Li5Se (P-62m)

Li5Se was modelled from Ag5Se (P-62m) by replacing Ag by Li.

How was it computed?
Structure relaxed by r2SCAN in our DFT code. Relaxed separately: PBEsol (our DFT code).

Computing times, on virtual CPUs of a shared AMD EPYC server
Method | k-points | One run
r2SCAN (our DFT code) | 8×8×7 | 22 s on 1 CPU
PBEsol (our DFT code) | 8×8×7 | 16 s on 1 CPU
MS2 (GPAW) | 8×8×7 | not given
HSE06 (our DFT code) | 7×7×6 | 58 s on 2 CPUs
HISS (our DFT code) | 7×7×6 | 54 s on 2 CPUs
One run is the wall time to compute the 6-atom cell from scratch, at fixed geometry with those k-points, plus any analysis of its bands, orbitals and charges, which differs between methods.

A machine-learned potential finds that this structure, once disturbed, distorts and gains at least 61 meV per atom. The plasma energy is the unscreened one, from the bands' slopes on the Fermi surface, which was sampled on a fine grid of its own, and not on the k-mesh. It is not the plasmon's energy, which is shifted by transitions between bands. Among metals that have been measured, Drude fits to optical data mostly come within 10% of such values for simple and noble metals. They are up to about 40% lower for transition metals and their compounds, and lower still for strongly correlated ones. The mean over directions is a root mean square. The product ρλ of resistivity and mean free path follows from the Fermi surface alone, which was sampled on a fine grid of its own, and not on the k-mesh. It assumes one mean free path λ for all electrons, and gives neither ρ nor λ by itself. The smaller it is, the less resistivity a thin film's or wire's surfaces add. As a guide to real films it is rough: among metals that have been measured, fits to resistivity against thickness match it for some, and are larger for most, at times tenfold. The mean over directions is a harmonic one.

Where are the atoms?
The crystal is hexagonal (P-62m). Its primitive cell in extended XYZ format, in Å:
6
Lattice="5.2642 0 0 -2.6321 4.559 0 0 0 4.3567" pbc="T T T"
Se 0 0 0
Li 0 3.039 0
Li 2.632 1.52 0
Li 1.543 0 2.178
Li 1.861 3.223 2.178
Li -0.771 1.336 2.178

What is known of its stability?
At 0 K, PBEsol finds almost no stiffness against one strain.

What does the calculation predict?
Property | r2SCAN | PBEsol
Formation energy (eV/atom) | −0.484 | −0.454
Volume per atom (Å³) | 17.43 | 16.91
Drude plasma energy (mean over directions), in eV | 2.79 | 2.84
Resistivity times mean free path, ρλ (mean over directions), in 10⁻¹⁶ Ω m² | 24.7 | 23.7

It has no band gap in r2SCAN, and the states at the Fermi level are mainly Li s. It has none in HSE06 or HISS either.